Relaxed structures: WRhPtNi

Films of WRhPtNi with (100) faces were cut to different thicknesses. Each has the bulk's composition, and bare surfaces. The in-plane lattice was held at the bulk's, and all atoms relaxed.

The (100) surface of WRhPtNi (I-4m2), 3.8 Å film, relaxed in r2SCAN:
8
Lattice="3.8078 0 0 0 7.5566 0 0 0 14.8947" pbc="T T F"
Ni 1.904 0.015 6.383
Pt 0 2.124 6.404
Rh 0 5.392 6.552
W 1.904 3.803 6.985
W 0 0.025 7.909
Rh 1.904 1.614 8.343
Ni 0 3.794 8.512
Pt 1.904 5.903 8.491

The (100) surface of WRhPtNi (I-4m2), 3.8 Å film, relaxed in PBEsol:
8
Lattice="3.7893 0 0 0 7.5407 0 0 0 14.8947" pbc="T T F"
Ni 1.895 0.005 6.421
Pt 0 2.095 6.415
Rh 0 5.412 6.549
W 1.895 3.799 6.948
W 0 0.029 7.946
Rh 1.895 1.642 8.346
Ni 0 3.775 8.474
Pt 1.895 5.866 8.48

The (100) surface of WRhPtNi (I-4m2), 5.7 Å film, relaxed in r2SCAN:
12
Lattice="3.8078 0 0 0 7.5566 0 0 0 16.7893" pbc="T T F"
Rh 0 5.45 6.423
Pt 0 1.991 6.483
W 1.904 3.784 6.592
Ni 1.904 0.028 6.679
W 0 0.022 8.395
Rh 1.904 1.992 8.395
Ni 0 3.826 8.395
Pt 1.904 5.658 8.395
Ni 1.904 0.028 10.11
W 1.904 3.784 10.197
Pt 0 1.991 10.306
Rh 0 5.45 10.366

The (100) surface of WRhPtNi (I-4m2), 5.7 Å film, relaxed in PBEsol:
12
Lattice="3.7893 0 0 0 7.5407 0 0 0 16.7893" pbc="T T F"
Pt 0 1.969 6.503
Rh 0 5.476 6.46
W 1.895 3.778 6.591
Ni 1.895 0.023 6.672
W 0 0.012 8.395
Rh 1.895 1.981 8.395
Ni 0 3.808 8.395
Pt 1.895 5.641 8.395
Ni 1.895 0.023 10.117
W 1.895 3.778 10.199
Pt 0 1.969 10.286
Rh 0 5.476 10.329

The (100) surface of WRhPtNi (I-4m2), 7.6 Å film, relaxed in r2SCAN:
16
Lattice="3.8078 0 0 0 7.5566 0 0 0 18.684" pbc="T T F"
Pt 0 2.021 6.456
Rh 0 5.45 6.456
Ni 1.904 0.009 6.61
W 1.904 3.784 6.673
W 0 0.005 8.231
Rh 1.904 1.933 8.383
Ni 0 3.804 8.405
Pt 1.904 5.664 8.42
Ni 1.904 0.026 10.279
Pt 0 1.886 10.264
Rh 0 5.712 10.301
W 1.904 3.783 10.453
W 0 0.006 12.011
Ni 0 3.787 12.074
Rh 1.904 1.671 12.228
Pt 1.904 5.799 12.228

The (100) surface of WRhPtNi (I-4m2), 7.6 Å film, relaxed in PBEsol:
16
Lattice="3.7893 0 0 0 7.5407 0 0 0 18.684" pbc="T T F"
Pt 0 2.003 6.479
Rh 0 5.47 6.49
Ni 1.895 0.006 6.615
W 1.895 3.778 6.672
W 0 0.003 8.248
Rh 1.895 1.926 8.388
Ni 0 3.788 8.403
Pt 1.895 5.648 8.423
Ni 1.895 0.017 10.281
Pt 0 1.877 10.261
Rh 0 5.696 10.296
W 1.895 3.774 10.436
W 0 0.008 12.012
Ni 0 3.776 12.069
Rh 1.895 1.7 12.194
Pt 1.895 5.774 12.205

The (100) surface of WRhPtNi (I-4m2), 9.5 Å film, relaxed in r2SCAN:
20
Lattice="3.8078 0 0 0 7.5566 0 0 0 20.5787" pbc="T T F"
Rh 0 5.429 6.427
Pt 0 2.011 6.462
Ni 1.904 0.023 6.601
W 1.904 3.772 6.662
W 0 0.007 8.267
Rh 1.904 1.928 8.405
Ni 0 3.805 8.421
Pt 1.904 5.686 8.385
Ni 1.904 0.005 10.289
Pt 0 1.849 10.289
W 1.904 3.791 10.289
Rh 0 5.706 10.289
Rh 1.904 1.928 12.174
Ni 0 3.805 12.158
Pt 1.904 5.686 12.194
W 0 0.007 12.312
W 1.904 3.772 13.916
Ni 1.904 0.023 13.978
Pt 0 2.011 14.117
Rh 0 5.429 14.151

The (100) surface of WRhPtNi (I-4m2), 9.5 Å film, relaxed in PBEsol:
20
Lattice="3.7893 0 0 0 7.5407 0 0 0 20.5787" pbc="T T F"
Pt 0 1.995 6.49
Rh 0 5.463 6.474
Ni 1.895 0.018 6.611
W 1.895 3.768 6.663
W 0 0.004 8.287
Rh 1.895 1.919 8.411
Ni 0 3.786 8.419
Pt 1.895 5.667 8.398
Ni 1.895 0.003 10.289
Pt 0 1.847 10.289
W 1.895 3.777 10.289
Rh 0 5.686 10.289
Rh 1.895 1.919 12.168
Ni 0 3.786 12.16
Pt 1.895 5.667 12.18
W 0 0.004 12.292
W 1.895 3.768 13.915
Ni 1.895 0.018 13.968
Pt 0 1.995 14.088
Rh 0 5.463 14.104
